Monoclinic Ba8Zn3Cd from first principles

Ba8Zn3Cd was derived from Ba2Zn (I4/mmm) by replacing 25% of the Zn by Cd in an ordered pattern.

Structure relaxed by r2SCAN in a DFT program. Relaxed separately: the hybrid HISS, PBEsol and the machine-learned potential PET-MAD-S 1.6.

Computing times, on virtual CPUs of a shared AMD EPYC server
Method | k-points | One run
r2SCAN | 5×4×4 | 91 s on 2 CPUs
PBEsol | 5×4×4 | 81 s on 1 CPU
HISS | 5×4×4 | 69 s on 8 CPUs
PET-MAD-S 1.6 | n/a | under 1 s on 1 CPU
One run is the wall time to compute the 12-atom cell from scratch, at fixed geometry with those k-points, plus any analysis of its bands, orbitals and charges, which differs between methods.

HISS tends to make a metal's bands too wide and its moments too large, so a GGA is often nearer to measurement. HISS is a doubly range-separated hybrid on PBE, with exact exchange only at middle range. The density of states is a broadened average over interpolated bands, and can be 20% or more from the value at the Fermi level itself.

The crystal is monoclinic (C2/m). Its primitive cell in extended XYZ format, in Å:
12
Lattice="2.0872 2.0872 7.6558 -0.0005 8.3505 -0.0004 -8.3505 0.0005 0.0004" pbc="T T T"
Cd 0 0 0
Zn -4.175 0 0
Zn 0 4.175 0
Zn -4.176 4.176 0
Ba -0.031 8.32 5.71
Ba -4.146 8.32 5.727
Ba -0.031 4.205 5.727
Ba -4.146 4.205 5.737
Ba -6.233 6.233 1.929
Ba -2.118 6.233 1.919
Ba -6.233 2.118 1.946
Ba -2.118 2.118 1.929

At 0 K, r2SCAN finds no imaginary vibration at the zone centre. Its r2SCAN energy of mixing from Ba2Zn and Ba2Cd in the I4/mmm structure is +3 meV/atom.

Property | Method and value
Formation energy (eV/atom) | r2SCAN gives −0.174, PBEsol gives −0.144, PET-MAD-S 1.6 gives −0.169
Volume per atom (Å³) | r2SCAN gives 44.49, HISS gives 45.77, PBEsol gives 40.96, PET-MAD-S 1.6 gives 43.91
Bulk modulus (GPa) | PBEsol gives 16, PET-MAD-S 1.6 gives 15
Density of states within 0.4 eV of E_F (states/eV per atom) | r2SCAN gives 0.94, HISS gives 0.86, PBEsol gives 1.00
Shear modulus (GPa) | PBEsol gives 11, PET-MAD-S 1.6 gives 10
Debye temperature from elasticity (K) | PBEsol gives 143, PET-MAD-S 1.6 gives 137

It has no band gap in r2SCAN, and the states at the Fermi level are mainly Ba d and Ba s. It has none in HISS either.